Crystal record: AgSnI3 (P1)

AgSnI3 was derived from AgSnCl3 (P1) by replacing Cl by I.

Method
Our DFT code relaxed the cell in PBEsol, with our DFT code's soft PAW datasets, plane waves to 420 eV, Gaussian smearing of 0.02 eV. That geometry also served for the hybrid HSE06 (VASP) and TASK (GPAW).

Computing times, on virtual CPUs of a shared AMD EPYC server
Method | k-points | One run
PBEsol (our DFT code) | 6×5×4 | 64 s on 1 CPU
TASK (GPAW) | 6×5×4 | not given
HSE06 (VASP) | 3×3×2 | not given
One run is the wall time to compute the 5-atom cell from scratch, at fixed geometry with those k-points, plus any analysis of its bands, orbitals and charges, which differs between methods.

An atom moved by 0.9 Å as the cell relaxed, so its bonds may not be those that it was built with. The cell's proportions changed by 34% as it relaxed. Relaxed with PBEsol (VASP) in place of PBEsol (our DFT code), this cell has proportions that differ by 4%, so its geometry is uncertain. Spin-orbit coupling is left out of the properties listed below, though the crystal holds I. The formation energy's elemental references include the I2 molecule. TASK is a meta-GGA for band gaps, whose exchange depends strongly on the kinetic energy density, with LDA correlation.

Properties
Property | Method and value
Band gap (eV) | PBEsol gives 1.20, HSE06 gives 1.83, TASK gives 1.93
Formation energy (eV/atom) | PBEsol gives −0.531
Volume per atom (Å³) | PBEsol gives 35.76
Harmonic-mean hole mass (m_e) | PBEsol gives 0.64, TASK gives 0.63
Long-wavelength refractive index | PBEsol gives 2.85

In PBEsol the gap is indirect; the valence edge is mainly I p; the conduction edge is mainly Sn p. r2SCAN in our DFT code has no result, as it relaxes the parent to another structure. r2SCAN in the program VASP has no result, as it relaxes the parent to another structure.

Stability
At 0 K, PBEsol finds it unstable against strain. PBEsol in the program VASP and local-orbital WC in the program SIESTA relax the crystal into a higher symmetry, or very nearly so.

Structure
The crystal is triclinic (P1). Its primitive cell in POSCAR format:
AgSnI3
1.0
4.3671 -0.1131 0.3725
-0.0068 6.354 0.5904
1.2788 2.404 6.7798
I Ag Sn
3 1 1
Direct
0.1011 0.5413 0.9667
0.3928 0.9057 0.3021
0.7969 0.2014 0.6665
0.0103 0.9466 0.0293
0.4262 0.3791 0.3175